Orthorhombic Ho2DyMn from first principles

The starting structure is that of Dy3Os (Pnma), with the Dy on one of its sites replaced by Ho, and Os replaced by Mn.

VASP relaxed the atoms and the lattice in PBE, with PBE PAW potentials (Mn_pv, Dy_3, Ho_3), a 520 eV cutoff, Gaussian smearing of 0.1 eV and 4×3×4 k-points along the computed cell's own vectors. The spins are collinear and spin–orbit coupling is left out, so no moment has an orbital part. An atom's moment is the part within a sphere round it, so the atoms' moments needn't add up to the cell's. In a test, such moments on V to Ni lay typically 0.2 to 0.4 μB from measured ordered moments. In a test, a search of spin orders like the one below ended with antiparallel spins for three in four known antiferromagnets, and with parallel ones for seven in eight ferromagnets.

Computing times, on virtual CPUs of a shared Intel Xeon server
Method | k-points | Work | Runs | Total CPU time
PBE (VASP) | 4×3×4 | 1 cell of 16 atoms, relaxed | 7 | 5 h
A total includes any relaxation, mostly from another method's geometry, and further runs for band edges, spin states, other properties or references, whose cells and meshes can differ.

The 4f electrons of Dy are frozen in the core, as in Dy³⁺, so no computed moment includes theirs. By Hund's rules the free ion has 10 μB, from spin and orbit together, and a crystal's field can lower that. The 4f electrons of Ho are frozen in the core, as in Ho³⁺, so no computed moment includes theirs. By Hund's rules the free ion has 10 μB, from spin and orbit together, and a crystal's field can lower that. The PBE formation energy is against the pure elements, each relaxed by the same method, and has no fitted corrections. In a test on known compounds, such values lay typically 0.05 eV per atom from measured enthalpies, and over 0.18 in one case of ten.

Net spin moment of the 16-atom cell, without the 4f electrons of Dy and Ho: PBE gives 6.56 μB
Formation energy: PBE gives 0.104 eV/atom
Volume: PBE gives 26.34 Å³ per atom

In PBE the state given has parallel spins, and no gap or one of under 0.1 eV. Its spins started with sizes of 4 μB on Mn. The crystal was first relaxed from a start with parallel spins, and two other patterns of signs were then tried at that geometry. The first state is the one given. The nearest other had antiparallel spins that cancel, and lay 13 meV per atom of Mn above it. An order that wasn't tried may lie lower. The relaxation kept the symmetry of the atoms and their starting spins. Any distortions of under 0.02 Å were then averaged out.

As the formation energy is positive, the crystal is unstable against its elements in this method.

The crystal is orthorhombic, Pnma (No. 62), with a = 7.135 Å, b = 9.394 Å, c = 6.287 Å. These and the sites are of the conventional cell, and the computed one has 16 atoms.

Element | Site | Position | Spin moment in PBE, without the 4f electrons of Dy and Ho (μB)
Mn | 4c | 0.3927, 1/4, 0.4490 | 2.58
Dy | 4c | 0.0371, 1/4, 0.6165 | −0.26
Ho | 8d | 0.1810, 0.0557, 0.1751 | −0.27